Relaxed structures: Ni3CuAl4

In Ni3CuAl4, one Cu atom in 4 was replaced by Co or Au. All runs used one cell of 32 atoms, in which the atoms and the lattice relaxed.

Ni3CuAl4 (Pmmm), relaxed in optPBE-vdW (VASP):
{"group": "Pmmm", "cell": {"a": 2.927, "b": 4.125, "c": 8.261}, "sites": [["Al", "1f", 0.5, 0.5, 0], ["Al", "1h", 0.5, 0.5, 0.5], ["Al", "2s", 0.5, 0, 0.2421], ["Cu", "1c", 0, 0, 0.5], ["Ni", "1a", 0, 0, 0], ["Ni", "2r", 0, 0.5, 0.2517]]}

Ni3CuAl4 (Pmmm), relaxed in HSE12 (our DFT code):
{"group": "Pmmm", "cell": {"a": 2.896, "b": 4.072, "c": 8.157}, "sites": [["Al", "1f", 0.5, 0.5, 0], ["Al", "1h", 0.5, 0.5, 0.5], ["Al", "2s", 0.5, 0, 0.2408], ["Cu", "1c", 0, 0, 0.5], ["Ni", "1a", 0, 0, 0], ["Ni", "2r", 0, 0.5, 0.2521]]}

Co substituting for Cu in Ni3CuAl4 (Pmmm), 1 in 4, relaxed in r2SCAN (our DFT code):
{"group": "Fmmm", "cell": {"a": 8.15, "b": 11.474, "c": 16.297}, "sites": [["Al", "16k", 0.25, 0.1246, 0.25], ["Al", "16m", 0, 0.1229, 0.3737], ["Al", "16m", 0, 0.1249, 0.1283], ["Al", "16o", 0.245, 0.1234, 0.5], ["Co", "4b", 0, 0, 0.5], ["Cu", "4a", 0, 0, 0], ["Cu", "8h", 0, 0.2486, 0], ["Ni", "8c", 0, 0.25, 0.25], ["Ni", "8i", 0, 0, 0.2498], ["Ni", "16j", 0.25, 0.25, 0.1254], ["Ni", "16n", 0.2491, 0, 0.3761]]}

Co substituting for Cu in Ni3CuAl4 (Pmmm), 1 in 4, relaxed in PBEsol (our DFT code):
{"group": "Fmmm", "cell": {"a": 8.146, "b": 11.47, "c": 16.29}, "sites": [["Al", "16k", 0.25, 0.1246, 0.25], ["Al", "16m", 0, 0.1229, 0.3738], ["Al", "16m", 0, 0.1249, 0.1283], ["Al", "16o", 0.2448, 0.1234, 0.5], ["Co", "4b", 0, 0, 0.5], ["Cu", "4a", 0, 0, 0], ["Cu", "8h", 0, 0.2482, 0], ["Ni", "8c", 0, 0.25, 0.25], ["Ni", "8i", 0, 0, 0.2499], ["Ni", "16j", 0.25, 0.25, 0.1253], ["Ni", "16n", 0.2493, 0, 0.376]]}

Co substituting for Cu in Ni3CuAl4 (Pmmm), 1 in 4, relaxed in optPBE-vdW (VASP):
{"group": "Fmmm", "cell": {"a": 8.254, "b": 11.616, "c": 16.511}, "sites": [["Al", "16k", 0.25, 0.1246, 0.25], ["Al", "16m", 0, 0.1227, 0.3737], ["Al", "16m", 0, 0.1248, 0.1287], ["Al", "16o", 0.244, 0.1232, 0.5], ["Co", "4b", 0, 0, 0.5], ["Cu", "4a", 0, 0, 0], ["Cu", "8h", 0, 0.2474, 0], ["Ni", "8c", 0, 0.25, 0.25], ["Ni", "8i", 0, 0, 0.2502], ["Ni", "16j", 0.25, 0.25, 0.125], ["Ni", "16n", 0.2494, 0, 0.3761]]}

Co substituting for Cu in Ni3CuAl4 (Pmmm), 1 in 4, relaxed in r2SCAN+SOC (our DFT code):
{"group": "Fmmm", "cell": {"a": 8.15, "b": 11.476, "c": 16.298}, "sites": [["Al", "16k", 0.25, 0.1246, 0.25], ["Al", "16m", 0, 0.1229, 0.3737], ["Al", "16m", 0, 0.1249, 0.1283], ["Al", "16o", 0.245, 0.1234, 0.5], ["Co", "4b", 0, 0, 0.5], ["Cu", "4a", 0, 0, 0], ["Cu", "8h", 0, 0.2486, 0], ["Ni", "8c", 0, 0.25, 0.25], ["Ni", "8i", 0, 0, 0.2499], ["Ni", "16j", 0.25, 0.25, 0.1254], ["Ni", "16n", 0.2491, 0, 0.3761]]}

Co substituting for Cu in Ni3CuAl4 (Pmmm), 1 in 4, relaxed in HSE06 (our DFT code):
{"group": "Fmmm", "cell": {"a": 8.166, "b": 11.476, "c": 16.34}, "sites": [["Al", "16k", 0.25, 0.1245, 0.25], ["Al", "16m", 0, 0.1225, 0.3734], ["Al", "16m", 0, 0.1247, 0.1294], ["Al", "16o", 0.2434, 0.1229, 0.5], ["Co", "4b", 0, 0, 0.5], ["Cu", "4a", 0, 0, 0], ["Cu", "8h", 0, 0.2479, 0], ["Ni", "8c", 0, 0.25, 0.25], ["Ni", "8i", 0, 0, 0.2505], ["Ni", "16j", 0.25, 0.25, 0.1249], ["Ni", "16n", 0.2484, 0, 0.3771]]}

Co substituting for Cu in Ni3CuAl4 (Pmmm), 1 in 4, relaxed in HSE12 (our DFT code):
{"group": "Fmmm", "cell": {"a": 8.154, "b": 11.443, "c": 16.321}, "sites": [["Al", "16k", 0.25, 0.1244, 0.25], ["Al", "16m", 0, 0.1224, 0.3733], ["Al", "16m", 0, 0.1246, 0.1296], ["Al", "16o", 0.2433, 0.1228, 0.5], ["Co", "4b", 0, 0, 0.5], ["Cu", "4a", 0, 0, 0], ["Cu", "8h", 0, 0.2483, 0], ["Ni", "8c", 0, 0.25, 0.25], ["Ni", "8i", 0, 0, 0.2507], ["Ni", "16j", 0.25, 0.25, 0.1248], ["Ni", "16n", 0.248, 0, 0.3775]]}

Au substituting for Cu in Ni3CuAl4 (Pmmm), 1 in 4, relaxed in r2SCAN (our DFT code):
{"group": "Fmmm", "cell": {"a": 8.198, "b": 11.622, "c": 16.402}, "sites": [["Al", "16k", 0.25, 0.1246, 0.25], ["Al", "16m", 0, 0.125, 0.1287], ["Al", "16m", 0, 0.1274, 0.3681], ["Al", "16o", 0.2421, 0.1282, 0], ["Au", "4b", 0, 0, 0.5], ["Cu", "4a", 0, 0, 0], ["Cu", "8h", 0, 0.2477, 0.5], ["Ni", "8c", 0, 0.25, 0.25], ["Ni", "8i", 0, 0, 0.2501], ["Ni", "16j", 0.25, 0.25, 0.125], ["Ni", "16n", 0.2481, 0, 0.1253]]}

Au substituting for Cu in Ni3CuAl4 (Pmmm), 1 in 4, relaxed in PBEsol (our DFT code):
{"group": "Fmmm", "cell": {"a": 8.191, "b": 11.614, "c": 16.395}, "sites": [["Al", "16k", 0.25, 0.1246, 0.25], ["Al", "16m", 0, 0.1251, 0.1287], ["Al", "16m", 0, 0.1273, 0.3681], ["Al", "16o", 0.2419, 0.1282, 0], ["Au", "4b", 0, 0, 0.5], ["Cu", "4a", 0, 0, 0], ["Cu", "8h", 0, 0.2472, 0.5], ["Ni", "8c", 0, 0.25, 0.25], ["Ni", "8i", 0, 0, 0.25], ["Ni", "16j", 0.25, 0.25, 0.1249], ["Ni", "16n", 0.2481, 0, 0.1251]]}

Au substituting for Cu in Ni3CuAl4 (Pmmm), 1 in 4, relaxed in optPBE-vdW (VASP):
{"group": "Fmmm", "cell": {"a": 8.301, "b": 11.767, "c": 16.625}, "sites": [["Al", "16k", 0.25, 0.1247, 0.25], ["Al", "16m", 0, 0.1252, 0.1291], ["Al", "16m", 0, 0.1271, 0.3678], ["Al", "16o", 0.2419, 0.1282, 0], ["Au", "4b", 0, 0, 0.5], ["Cu", "4a", 0, 0, 0], ["Cu", "8h", 0, 0.2475, 0.5], ["Ni", "8c", 0, 0.25, 0.25], ["Ni", "8i", 0, 0, 0.25], ["Ni", "16j", 0.25, 0.25, 0.1246], ["Ni", "16n", 0.2472, 0, 0.1252]]}

Au substituting for Cu in Ni3CuAl4 (Pmmm), 1 in 4, relaxed in r2SCAN+SOC (our DFT code):
{"group": "Fmmm", "cell": {"a": 8.196, "b": 11.622, "c": 16.399}, "sites": [["Al", "16k", 0.25, 0.1246, 0.25], ["Al", "16m", 0, 0.125, 0.1287], ["Al", "16m", 0, 0.1273, 0.3683], ["Al", "16o", 0.2423, 0.1281, 0], ["Au", "4b", 0, 0, 0.5], ["Cu", "4a", 0, 0, 0], ["Cu", "8h", 0, 0.2479, 0.5], ["Ni", "8c", 0, 0.25, 0.25], ["Ni", "8i", 0, 0, 0.2502], ["Ni", "16j", 0.25, 0.25, 0.125], ["Ni", "16n", 0.2482, 0, 0.1253]]}

Au substituting for Cu in Ni3CuAl4 (Pmmm), 1 in 4, relaxed in HSE06 (our DFT code):
{"group": "Fmmm", "cell": {"a": 8.21, "b": 11.648, "c": 16.438}, "sites": [["Al", "16k", 0.25, 0.1245, 0.25], ["Al", "16m", 0, 0.1248, 0.1296], ["Al", "16m", 0, 0.1274, 0.3676], ["Al", "16o", 0.2423, 0.1281, 0], ["Au", "4b", 0, 0, 0.5], ["Cu", "4a", 0, 0, 0], ["Cu", "8h", 0, 0.2477, 0.5], ["Ni", "8c", 0, 0.25, 0.25], ["Ni", "8i", 0, 0, 0.2508], ["Ni", "16j", 0.25, 0.25, 0.1246], ["Ni", "16n", 0.2489, 0, 0.1247]]}

Au substituting for Cu in Ni3CuAl4 (Pmmm), 1 in 4, relaxed in HSE12 (our DFT code):
{"group": "Fmmm", "cell": {"a": 8.195, "b": 11.63, "c": 16.412}, "sites": [["Al", "16k", 0.25, 0.1245, 0.25], ["Al", "16m", 0, 0.1246, 0.1298], ["Al", "16m", 0, 0.1275, 0.3674], ["Al", "16o", 0.2422, 0.1281, 0], ["Au", "4b", 0, 0, 0.5], ["Cu", "4a", 0, 0, 0], ["Cu", "8h", 0, 0.2477, 0.5], ["Ni", "8c", 0, 0.25, 0.25], ["Ni", "8i", 0, 0, 0.2511], ["Ni", "16j", 0.25, 0.25, 0.1246], ["Ni", "16n", 0.2494, 0, 0.1245]]}
